Relaxed structures: Bi4Se3

A uniaxial stress strained Bi4Se3 along [1-100]. Positive strain is tensile. The atoms and the rest of the lattice relaxed, so that the only stress is the imposed one.

Bi4Se3 (R-3m), relaxed in vdW-DF-cx (SIESTA):
{"group": "R-3m", "cell": {"a": 4.316, "c": 40.058}, "sites": [["Bi", "6c", 0, 0, 0.1449], ["Bi", "6c", 0, 0, 0.2872], ["Se", "3a", 0, 0, 0], ["Se", "6c", 0, 0, 0.4177]]}

Bi4Se3 (R-3m), -1.5% uniaxial strain along [1-100], relaxed in r2SCAN+D3(BJ) (our DFT code):
{"group": "C2/m", "cell": {"a": 7.281, "b": 4.288, "c": 13.939, "beta": 100.67}, "sites": [["Bi", "4i", 0.1458, 0, 0.437], ["Bi", "4i", 0.2124, 0.5, 0.1361], ["Se", "2a", 0, 0, 0], ["Se", "4i", 0.0839, 0.5, 0.7537]]}

Bi4Se3 (R-3m), -1.5% uniaxial strain along [1-100], relaxed in rVV10 (our DFT code):
{"group": "C2/m", "cell": {"a": 7.446, "b": 4.389, "c": 13.868, "beta": 100.94}, "sites": [["Bi", "4i", 0.1459, 0, 0.4351], ["Bi", "4i", 0.2133, 0.5, 0.1386], ["Se", "2a", 0, 0, 0], ["Se", "4i", 0.0823, 0.5, 0.7483]]}

Bi4Se3 (R-3m), -1.5% uniaxial strain along [1-100], relaxed in r2SCAN+D3(BJ)-ATM (our DFT code):
{"group": "C2/m", "cell": {"a": 7.288, "b": 4.292, "c": 14.003, "beta": 100.63}, "sites": [["Bi", "4i", 0.1459, 0, 0.4373], ["Bi", "4i", 0.2122, 0.5, 0.1357], ["Se", "2a", 0, 0, 0], ["Se", "4i", 0.0842, 0.5, 0.7547]]}

Bi4Se3 (R-3m), -1.5% uniaxial strain along [1-100], relaxed in SCAN+rVV10 (VASP):
{"group": "C2/m", "cell": {"a": 7.302, "b": 4.299, "c": 13.629, "beta": 100.84}, "sites": [["Bi", "4i", 0.1457, 0, 0.436], ["Bi", "4i", 0.2126, 0.5, 0.1387], ["Se", "2a", 0, 0, 0], ["Se", "4i", 0.0826, 0.5, 0.7475]]}

Bi4Se3 (R-3m), -1.5% uniaxial strain along [1-100], relaxed in HSE06+D3(BJ) (our DFT code):
{"group": "C2/m", "cell": {"a": 7.19, "b": 4.232, "c": 13.395, "beta": 100.88}, "sites": [["Bi", "4i", 0.1449, 0, 0.4347], ["Bi", "4i", 0.213, 0.5, 0.1392], ["Se", "2a", 0, 0, 0], ["Se", "4i", 0.082, 0.5, 0.7463]]}

Bi4Se3 (R-3m), -3% uniaxial strain along [1-100], relaxed in r2SCAN+D3(BJ) (our DFT code):
{"group": "C2/m", "cell": {"a": 7.171, "b": 4.311, "c": 14.075, "beta": 101.19}, "sites": [["Bi", "4i", 0.146, 0, 0.4369], ["Bi", "4i", 0.2132, 0.5, 0.1358], ["Se", "2a", 0, 0, 0], ["Se", "4i", 0.0828, 0.5, 0.7542]]}

Bi4Se3 (R-3m), -3% uniaxial strain along [1-100], relaxed in rVV10 (our DFT code):
{"group": "C2/m", "cell": {"a": 7.333, "b": 4.41, "c": 13.981, "beta": 101.32}, "sites": [["Bi", "4i", 0.1459, 0, 0.4352], ["Bi", "4i", 0.2136, 0.5, 0.1385], ["Se", "2a", 0, 0, 0], ["Se", "4i", 0.082, 0.5, 0.7483]]}

Bi4Se3 (R-3m), -3% uniaxial strain along [1-100], relaxed in r2SCAN+D3(BJ)-ATM (our DFT code):
{"group": "C2/m", "cell": {"a": 7.178, "b": 4.314, "c": 14.142, "beta": 101.16}, "sites": [["Bi", "4i", 0.1461, 0, 0.4372], ["Bi", "4i", 0.2132, 0.5, 0.1353], ["Se", "2a", 0, 0, 0], ["Se", "4i", 0.083, 0.5, 0.7552]]}

Bi4Se3 (R-3m), -3% uniaxial strain along [1-100], relaxed in SCAN+rVV10 (VASP):
{"group": "C2/m", "cell": {"a": 7.191, "b": 4.325, "c": 13.749, "beta": 101.36}, "sites": [["Bi", "4i", 0.1461, 0, 0.4358], ["Bi", "4i", 0.2138, 0.5, 0.1386], ["Se", "2a", 0, 0, 0], ["Se", "4i", 0.0813, 0.5, 0.7478]]}

Bi4Se3 (R-3m), -3% uniaxial strain along [1-100], relaxed in HSE06+D3(BJ) (our DFT code):
{"group": "C2/m", "cell": {"a": 7.081, "b": 4.256, "c": 13.51, "beta": 101.37}, "sites": [["Bi", "4i", 0.1453, 0, 0.4344], ["Bi", "4i", 0.2134, 0.5, 0.1389], ["Se", "2a", 0, 0, 0], ["Se", "4i", 0.0816, 0.5, 0.7465]]}

Bi4Se3 (R-3m), -4.5% uniaxial strain along [1-100], relaxed in r2SCAN+D3(BJ) (our DFT code):
{"group": "C2/m", "cell": {"a": 7.062, "b": 4.33, "c": 14.203, "beta": 101.69}, "sites": [["Bi", "4i", 0.1458, 0, 0.437], ["Bi", "4i", 0.2139, 0.5, 0.1355], ["Se", "2a", 0, 0, 0], ["Se", "4i", 0.0817, 0.5, 0.7544]]}

Bi4Se3 (R-3m), -4.5% uniaxial strain along [1-100], relaxed in rVV10 (our DFT code):
{"group": "C2/m", "cell": {"a": 7.22, "b": 4.432, "c": 14.085, "beta": 101.7}, "sites": [["Bi", "4i", 0.1462, 0, 0.4352], ["Bi", "4i", 0.2138, 0.5, 0.1384], ["Se", "2a", 0, 0, 0], ["Se", "4i", 0.0821, 0.5, 0.7484]]}

Bi4Se3 (R-3m), -4.5% uniaxial strain along [1-100], relaxed in r2SCAN+D3(BJ)-ATM (our DFT code):
{"group": "C2/m", "cell": {"a": 7.068, "b": 4.333, "c": 14.274, "beta": 101.67}, "sites": [["Bi", "4i", 0.1458, 0, 0.4373], ["Bi", "4i", 0.2139, 0.5, 0.1351], ["Se", "2a", 0, 0, 0], ["Se", "4i", 0.0817, 0.5, 0.7554]]}

Bi4Se3 (R-3m), -4.5% uniaxial strain along [1-100], relaxed in SCAN+rVV10 (VASP):
{"group": "C2/m", "cell": {"a": 7.081, "b": 4.345, "c": 13.861, "beta": 101.79}, "sites": [["Bi", "4i", 0.1459, 0, 0.4359], ["Bi", "4i", 0.2139, 0.5, 0.1385], ["Se", "2a", 0, 0, 0], ["Se", "4i", 0.0812, 0.5, 0.7479]]}

Bi4Se3 (R-3m), -4.5% uniaxial strain along [1-100], relaxed in HSE06+D3(BJ) (our DFT code):
{"group": "C2/m", "cell": {"a": 6.973, "b": 4.278, "c": 13.613, "beta": 101.86}, "sites": [["Bi", "4i", 0.1453, 0, 0.4344], ["Bi", "4i", 0.2137, 0.5, 0.1388], ["Se", "2a", 0, 0, 0], ["Se", "4i", 0.0812, 0.5, 0.7465]]}

Bi4Se3 (R-3m), -4.5% uniaxial strain along [1-100], relaxed in vdW-DF-cx (SIESTA):
{"group": "C2/m", "cell": {"a": 7.141, "b": 4.387, "c": 13.914, "beta": 101.9}, "sites": [["Bi", "4i", 0.1457, 0, 0.4346], ["Bi", "4i", 0.214, 0.5, 0.138], ["Se", "2a", 0, 0, 0], ["Se", "4i", 0.0812, 0.5, 0.7473]]}

Bi4Se3 (R-3m), -4.5% uniaxial strain along [1-100], other dimensions held, relaxed in r2SCAN+D3(BJ) (our DFT code):
{"group": "C2/m", "cell": {"a": 7.06, "b": 4.268, "c": 13.797, "beta": 99.82}, "sites": [["Bi", "4i", 0.1485, 0, 0.4354], ["Bi", "4i", 0.2098, 0.5, 0.1375], ["Se", "2a", 0, 0, 0], ["Se", "4i", 0.0902, 0.5, 0.7495]]}

Bi4Se3 (R-3m), -4.5% uniaxial strain along [1-100], other dimensions held, relaxed in rVV10 (our DFT code):
{"group": "C2/m", "cell": {"a": 7.219, "b": 4.364, "c": 13.741, "beta": 100.09}, "sites": [["Bi", "4i", 0.1483, 0, 0.4338], ["Bi", "4i", 0.2114, 0.5, 0.1395], ["Se", "2a", 0, 0, 0], ["Se", "4i", 0.0881, 0.5, 0.7448]]}

Bi4Se3 (R-3m), -4.5% uniaxial strain along [1-100], other dimensions held, relaxed in r2SCAN+D3(BJ)-ATM (our DFT code):
{"group": "C2/m", "cell": {"a": 7.066, "b": 4.272, "c": 13.859, "beta": 99.78}, "sites": [["Bi", "4i", 0.1486, 0, 0.4357], ["Bi", "4i", 0.2096, 0.5, 0.1372], ["Se", "2a", 0, 0, 0], ["Se", "4i", 0.0906, 0.5, 0.7503]]}

Bi4Se3 (R-3m), -4.5% uniaxial strain along [1-100], other dimensions held, relaxed in SCAN+rVV10 (VASP):
{"group": "C2/m", "cell": {"a": 7.079, "b": 4.28, "c": 13.515, "beta": 100.06}, "sites": [["Bi", "4i", 0.1483, 0, 0.4344], ["Bi", "4i", 0.211, 0.5, 0.1394], ["Se", "2a", 0, 0, 0], ["Se", "4i", 0.0882, 0.5, 0.7444]]}

Bi4Se3 (R-3m), -4.5% uniaxial strain along [1-100], other dimensions held, relaxed in HSE06+D3(BJ) (our DFT code):
{"group": "C2/m", "cell": {"a": 6.971, "b": 4.214, "c": 13.272, "beta": 100.08}, "sites": [["Bi", "4i", 0.1475, 0, 0.4331], ["Bi", "4i", 0.2112, 0.5, 0.14], ["Se", "2a", 0, 0, 0], ["Se", "4i", 0.087, 0.5, 0.7429]]}
